Relaxed structures: Hg2Zn3SeTe4

In Hg2Zn3SeTe4, a fraction x of the Se atoms was replaced by S. Every composition used one cell of 20 atoms with 2 of these sites, and the atoms and the lattice relaxed.

Hg2Zn3SeTe4 (Cm), relaxed in r2SCAN (VASP):
{"group": "Cm", "cell": {"a": 7.612, "b": 4.4, "c": 18.124, "beta": 97.99}, "sites": [["Hg", "2a", 0.2021, 0.5, 0.106], ["Hg", "2a", 0.397, 0.5, 0.6906], ["Se", "2a", 0.0466, 0.5, 0.6395], ["Te", "2a", 0.1523, 0, 0.4564], ["Te", "2a", 0.2551, 0.5, 0.262], ["Te", "2a", 0.3472, 0, 0.041], ["Te", "2a", 0.4481, 0.5, 0.8479], ["Zn", "2a", 0.0012, 0.5, 0.5035], ["Zn", "2a", 0.104, 0, 0.3088], ["Zn", "2a", 0.2965, 0, 0.8941]]}

Hg2Zn3SeTe4 (Cm), relaxed in PBEsol (VASP):
{"group": "Cm", "cell": {"a": 7.547, "b": 4.373, "c": 17.979, "beta": 97.91}, "sites": [["Hg", "2a", 0.2019, 0.5, 0.106], ["Hg", "2a", 0.3965, 0.5, 0.6902], ["Se", "2a", 0.0464, 0.5, 0.6399], ["Te", "2a", 0.1522, 0, 0.4565], ["Te", "2a", 0.2545, 0.5, 0.262], ["Te", "2a", 0.3469, 0, 0.0413], ["Te", "2a", 0.449, 0.5, 0.8479], ["Zn", "2a", 0.0012, 0.5, 0.5033], ["Zn", "2a", 0.1036, 0, 0.3089], ["Zn", "2a", 0.2978, 0, 0.8941]]}

Hg4Zn6SeSTe8 (Cm), relaxed in PBEsol (VASP):
{"group": "Cm", "cell": {"a": 35.537, "b": 4.356, "c": 7.517, "beta": 94.19}, "sites": [["Hg", "2a", 0.1564, 0, 0.0426], ["Hg", "2a", 0.1569, 0.5, 0.5608], ["Hg", "2a", 0.4466, 0, 0.15], ["Hg", "2a", 0.4471, 0.5, 0.6474], ["S", "2a", 0.18, 0, 0.7254], ["Se", "2a", 0.1797, 0.5, 0.2272], ["Te", "2a", 0.0771, 0, 0.0238], ["Te", "2a", 0.0775, 0.5, 0.5273], ["Te", "2a", 0.2704, 0.5, 0.9216], ["Te", "2a", 0.2708, 0, 0.4258], ["Te", "2a", 0.3683, 0, 0.1236], ["Te", "2a", 0.3688, 0.5, 0.6234], ["Te", "2a", 0.4795, 0, 0.8269], ["Te", "2a", 0.4803, 0.5, 0.3257], ["Zn", "2a", 0.0532, 0.5, 0.8511], ["Zn", "2a", 0.0545, 0, 0.351], ["Zn", "2a", 0.2453, 0, 0.7492], ["Zn", "2a", 0.2481, 0.5, 0.249], ["Zn", "2a", 0.3445, 0.5, 0.9479], ["Zn", "2a", 0.3448, 0, 0.4502]]}

Hg2Zn3STe4 (Cm), relaxed in r2SCAN (VASP):
{"group": "Cm", "cell": {"a": 7.55, "b": 4.37, "c": 17.948, "beta": 97.97}, "sites": [["Hg", "2a", 0.2019, 0.5, 0.1068], ["Hg", "2a", 0.3935, 0.5, 0.684], ["S", "2a", 0.0463, 0.5, 0.6399], ["Te", "2a", 0.1553, 0, 0.4605], ["Te", "2a", 0.254, 0.5, 0.2638], ["Te", "2a", 0.3459, 0, 0.0392], ["Te", "2a", 0.4476, 0.5, 0.8433], ["Zn", "2a", 0.0055, 0.5, 0.5095], ["Zn", "2a", 0.1035, 0, 0.312], ["Zn", "2a", 0.2966, 0, 0.8909]]}

Hg2Zn3STe4 (Cm), relaxed in PBEsol (VASP):
{"group": "Cm", "cell": {"a": 7.483, "b": 4.338, "c": 17.819, "beta": 97.91}, "sites": [["Hg", "2a", 0.2021, 0.5, 0.1068], ["Hg", "2a", 0.3942, 0.5, 0.6831], ["S", "2a", 0.0466, 0.5, 0.6406], ["Te", "2a", 0.1539, 0, 0.4608], ["Te", "2a", 0.2553, 0.5, 0.2637], ["Te", "2a", 0.3459, 0, 0.0391], ["Te", "2a", 0.447, 0.5, 0.8429], ["Zn", "2a", 0.0037, 0.5, 0.5099], ["Zn", "2a", 0.1051, 0, 0.3124], ["Zn", "2a", 0.2962, 0, 0.8905]]}
